Relaxed structures: CrNi3

In CrNi3, a fraction x of the Cr atoms was replaced by W. Every composition used one cell of 12 atoms with 3 of these sites, and the atoms and the lattice relaxed.

Cr2WNi9 (P-3m1), spin-polarized, relaxed in PBEsol:
{"group": "P-3m1", "cell": {"a": 5.006, "c": 6.125}, "sites": [["Cr", "2d", "1/3", "2/3", 0.6701], ["Ni", "3e", 0, 0.5, 0], ["Ni", "6i", 0.1667, 0.3334, 0.3334], ["W", "1a", 0, 0, 0]]}

CrW2Ni9 (P-3m1), spin-polarized, relaxed in PBEsol:
{"group": "P-3m1", "cell": {"a": 5.058, "c": 6.176}, "sites": [["Cr", "1b", 0, 0, 0.5], ["Ni", "3f", 0, 0.5, 0.5], ["Ni", "6i", 0.168, 0.3359, 0.8345], ["W", "2d", "1/3", "2/3", 0.166]]}

WNi3 (R-3m), spin-polarized, relaxed in r2SCAN:
{"group": "R-3m", "cell": {"a": 5.108, "c": 6.253}, "sites": [["Ni", "9e", 0, 0.5, 0], ["W", "3a", 0, 0, 0]]}

WNi3 (R-3m), spin-polarized, relaxed in PBEsol:
{"group": "R-3m", "cell": {"a": 5.092, "c": 6.232}, "sites": [["Ni", "9e", 0, 0.5, 0], ["W", "3a", 0, 0, 0]]}

WNi3 (R-3m), spin-polarized, relaxed in HSE12s (doubtful):
{"group": "R-3m", "cell": {"a": 5.284, "c": 6.458}, "sites": [["Ni", "9e", 0, 0.5, 0], ["W", "3a", 0, 0, 0]]}
